La5Ag4 (C2/m)

The starting structure is a calculated one from the Alexandria database (agm005537102).

The geometry is from r2SCAN (our DFT code, 500 eV cutoff) under symmetry constraints. Single-point runs followed with the hybrid HSE06 (our DFT code). Values from PBEsol (our DFT code) and the machine-learned potential PET-OMat-S follow a separate relaxation.

Computing times, on virtual CPUs of a shared Intel Xeon server
Method | k-points | One run
r2SCAN (our DFT code) | 8×8×3 | 2.3 min on 2 CPUs
r2SCAN (VASP) | 8×8×3 | not given
PBEsol (our DFT code) | 8×8×3 | 2.8 min on 1 CPU
r2SCAN+D3(BJ)+SOC (our DFT code) | 8×8×3 | 2.6 min on 4 CPUs
rMS-RPBEl (VASP) | 8×8×3 | not given
HSE06 (our DFT code) | 8×8×3 | 3.8 min on 8 CPUs
HSE03 (our DFT code) | 8×8×3 | 2.1 min on 8 CPUs
PET-OMat-S | n/a | under 1 s on 1 CPU
One run is the wall time to compute the 9-atom cell from scratch, at fixed geometry with those k-points, plus any analysis of its bands, orbitals and charges, which differs between methods.

HSE06 tends to make a metal's bands too wide and its moments too large, so a GGA is often nearer to measurement. The density of states is a broadened average over interpolated bands, and can be 20% or more from the value at the Fermi level itself.

Monoclinic, C2/m (No. 12), with a = 11.981 Å, b = 4.089 Å, c = 11.693 Å, β = 109.2°
Ag 4i (0.3885, 0, 0.3932), 4i (0.4638, 0, 0.1802)
La 2a (0, 0, 0), 4i (0.1062, 0, 0.3898), 4i (0.7573, 0, 0.1667)

At 0 K, PBEsol finds no imaginary vibration at the zone centre.

Property | r2SCAN | HSE06 | PBEsol | PET-OMat-S
Formation energy (eV/atom) | −0.190 | n/a | −0.156 | −0.198
Volume per atom (Å³) | 30.06 | n/a | 28.41 | 30.27
Bulk modulus (GPa) | n/a | n/a | 47 | 40
Density of states at E_F (states/eV per atom) | 1.16 | 0.97 | 1.25 | n/a
Shear modulus (GPa) | n/a | n/a | 13 | 11
Debye temperature from elasticity (K) | n/a | n/a | 146 | 138
Highest phonon at Γ (cm⁻¹) | n/a | n/a | 140 | 129

It has no band gap in r2SCAN. It has none in HSE06 or HSE03 either.